Relaxed structures: SrCO3

In SrCO3, one C atom in 8 was replaced by B or Si. All runs used one cell of 40 atoms, in which the atoms and the lattice relaxed.

B substituting for C in SrCO3 (Imm2), 1 in 8, spin-polarized, relaxed in HSE06:
{"group": "Fmm2", "cell": {"a": 13.816, "b": 15.46, "c": 10.418}, "sites": [["B", "4a", 0, 0, 0.34], ["C", "4a", 0, 0, 0.8481], ["C", "8c", 0, 0.2486, 0.3491], ["C", "16e", 0.2475, 0.125, 0.5967], ["O", "4a", 0, 0, 0.4719], ["O", "4a", 0, 0, 0.9703], ["O", "8c", 0, 0.2489, 0.4711], ["O", "8d", 0.0789, 0, 0.7829], ["O", "8d", 0.0845, 0, 0.2772], ["O", "16e", 0.079, 0.2488, 0.2837], ["O", "16e", 0.1692, 0.1206, 0.5299], ["O", "16e", 0.1728, 0.1282, 0.0331], ["O", "16e", 0.2456, 0.1266, 0.7186], ["Sr", "8b", 0.25, 0.25, 0.3748], ["Sr", "8c", 0, 0.1253, 0.1247], ["Sr", "8c", 0, 0.1271, 0.6296], ["Sr", "8d", 0.2498, 0, 0.8722]]}

B substituting for C in SrCO3 (Imm2), 1 in 8, spin-polarized, relaxed in PBEsol:
{"group": "Fmm2", "cell": {"a": 13.726, "b": 15.271, "c": 10.337}, "sites": [["B", "4a", 0, 0, 0.3471], ["C", "4a", 0, 0, 0.8494], ["C", "8c", 0, 0.2494, 0.3483], ["C", "16e", 0.2485, 0.1251, 0.5959], ["O", "4a", 0, 0, 0.4784], ["O", "4a", 0, 0, 0.9732], ["O", "8c", 0, 0.2499, 0.472], ["O", "8d", 0.08, 0, 0.7831], ["O", "8d", 0.0834, 0, 0.2754], ["O", "16e", 0.0801, 0.2492, 0.2816], ["O", "16e", 0.1691, 0.1235, 0.5275], ["O", "16e", 0.1706, 0.1262, 0.0313], ["O", "16e", 0.2464, 0.1259, 0.7197], ["Sr", "8b", 0.25, 0.25, 0.3761], ["Sr", "8c", 0, 0.1256, 0.6278], ["Sr", "8c", 0, 0.1259, 0.128], ["Sr", "8d", 0.2494, 0, 0.374]]}

B substituting for C in SrCO3 (Imm2), 1 in 8, spin-polarized, relaxed in r2SCAN:
{"group": "Fmm2", "cell": {"a": 13.784, "b": 15.349, "c": 10.391}, "sites": [["B", "4a", 0, 0, 0.3456], ["C", "4a", 0, 0, 0.849], ["C", "8c", 0, 0.2488, 0.348], ["C", "16e", 0.2482, 0.125, 0.5961], ["O", "4a", 0, 0, 0.4759], ["O", "4a", 0, 0, 0.9718], ["O", "8c", 0, 0.2492, 0.4708], ["O", "8d", 0.0795, 0, 0.7832], ["O", "8d", 0.0832, 0, 0.2763], ["O", "16e", 0.0796, 0.2488, 0.2821], ["O", "16e", 0.1693, 0.1224, 0.5285], ["O", "16e", 0.1714, 0.1266, 0.032], ["O", "16e", 0.2462, 0.126, 0.7188], ["Sr", "8b", 0.25, 0.25, 0.3763], ["Sr", "8c", 0, 0.1257, 0.6292], ["Sr", "8c", 0, 0.1262, 0.1264], ["Sr", "8d", 0.2496, 0, 0.8744]]}

Si substituting for C in SrCO3 (Imm2), 1 in 8, relaxed in HSE06:
{"group": "Fmm2", "cell": {"a": 13.906, "b": 15.407, "c": 10.549}, "sites": [["C", "4a", 0, 0, 0.8512], ["C", "8c", 0, 0.2454, 0.3483], ["C", "16e", 0.2464, 0.1264, 0.5953], ["O", "4a", 0, 0, 0.4999], ["O", "4a", 0, 0, 0.972], ["O", "8c", 0, 0.2467, 0.4689], ["O", "8d", 0.0784, 0, 0.7874], ["O", "8d", 0.0925, 0, 0.2694], ["O", "16e", 0.0785, 0.2451, 0.2839], ["O", "16e", 0.1694, 0.1236, 0.5278], ["O", "16e", 0.1735, 0.1288, 0.034], ["O", "16e", 0.2429, 0.1271, 0.7159], ["Si", "4a", 0, 0, 0.3534], ["Sr", "8b", 0.25, 0.25, 0.3729], ["Sr", "8c", 0, 0.127, 0.634], ["Sr", "8c", 0, 0.1274, 0.1164], ["Sr", "8d", 0.2469, 0, 0.8716]]}

Si substituting for C in SrCO3 (Imm2), 1 in 8, relaxed in PBEsol:
{"group": "Fmm2", "cell": {"a": 13.79, "b": 15.208, "c": 10.482}, "sites": [["C", "4a", 0, 0, 0.8501], ["C", "8c", 0, 0.2446, 0.348], ["C", "16e", 0.2458, 0.1263, 0.5954], ["O", "4a", 0, 0, 0.5014], ["O", "4a", 0, 0, 0.9724], ["O", "8c", 0, 0.2467, 0.4702], ["O", "8d", 0.0797, 0, 0.7851], ["O", "8d", 0.0937, 0, 0.2668], ["O", "16e", 0.0798, 0.244, 0.2824], ["O", "16e", 0.1677, 0.1239, 0.5264], ["O", "16e", 0.1726, 0.1283, 0.033], ["O", "16e", 0.242, 0.1271, 0.7175], ["Si", "4a", 0, 0, 0.353], ["Sr", "8b", 0.25, 0.25, 0.375], ["Sr", "8c", 0, 0.1271, 0.1179], ["Sr", "8c", 0, 0.1274, 0.6359], ["Sr", "8d", 0.2469, 0, 0.874]]}

Si substituting for C in SrCO3 (Imm2), 1 in 8, relaxed in r2SCAN:
{"group": "Fmm2", "cell": {"a": 13.849, "b": 15.298, "c": 10.53}, "sites": [["C", "4a", 0, 0, 0.85], ["C", "8c", 0, 0.2446, 0.3479], ["C", "16e", 0.2458, 0.1263, 0.5953], ["O", "4a", 0, 0, 0.5], ["O", "4a", 0, 0, 0.9714], ["O", "8c", 0, 0.2468, 0.4691], ["O", "8d", 0.0792, 0, 0.7856], ["O", "8d", 0.0929, 0, 0.2681], ["O", "16e", 0.0793, 0.244, 0.283], ["O", "16e", 0.1683, 0.124, 0.5267], ["O", "16e", 0.1731, 0.1281, 0.0338], ["O", "16e", 0.2418, 0.1271, 0.7164], ["Si", "4a", 0, 0, 0.3531], ["Sr", "8b", 0.25, 0.25, 0.3749], ["Sr", "8c", 0, 0.127, 0.1179], ["Sr", "8c", 0, 0.1274, 0.6358], ["Sr", "8d", 0.2468, 0, 0.874]]}
